Relaxed structures: ScNiSb

In ScNiSb, one Sb atom in 8 was replaced by Si, Ge or Pb. All runs used one cell of 24 atoms, in which the atoms and the lattice relaxed.

Si substituting for Sb in ScNiSb (F-43m), 1 in 8, relaxed in PBE (Quantum ESPRESSO):
{"group": "F-43m", "cell": {"a": 12.162}, "sites": [["Ni", "16e", 0.1212, 0.1212, 0.1212], ["Ni", "16e", 0.1252, 0.1252, 0.6252], ["Sb", "4b", 0, 0, 0.5], ["Sb", "24g", 0.0001, 0.25, 0.25], ["Sc", "4c", 0.25, 0.25, 0.25], ["Sc", "4d", 0.25, 0.25, 0.75], ["Sc", "24f", 0, 0, 0.2437], ["Si", "4a", 0, 0, 0]]}

Ge substituting for Sb in ScNiSb (F-43m), 1 in 8, relaxed in PBE (Quantum ESPRESSO):
{"group": "F-43m", "cell": {"a": 12.182}, "sites": [["Ge", "4a", 0, 0, 0], ["Ni", "16e", 0.1232, 0.1232, 0.1232], ["Ni", "16e", 0.1253, 0.1253, 0.6253], ["Sb", "4b", 0, 0, 0.5], ["Sb", "24g", 0, 0.25, 0.25], ["Sc", "4c", 0.25, 0.25, 0.25], ["Sc", "4d", 0.25, 0.25, 0.75], ["Sc", "24f", 0, 0, 0.2444]]}

Pb substituting for Sb in ScNiSb (F-43m), 1 in 8, relaxed in PBE (Quantum ESPRESSO):
{"group": "F-43m", "cell": {"a": 12.268}, "sites": [["Ni", "16e", 0.1253, 0.1253, 0.6253], ["Ni", "16e", 0.1275, 0.1275, 0.1275], ["Pb", "4a", 0, 0, 0], ["Sb", "4b", 0, 0, 0.5], ["Sb", "24g", 0.0001, 0.25, 0.25], ["Sc", "4c", 0.25, 0.25, 0.25], ["Sc", "4d", 0.25, 0.25, 0.75], ["Sc", "24f", 0, 0, 0.2496]]}
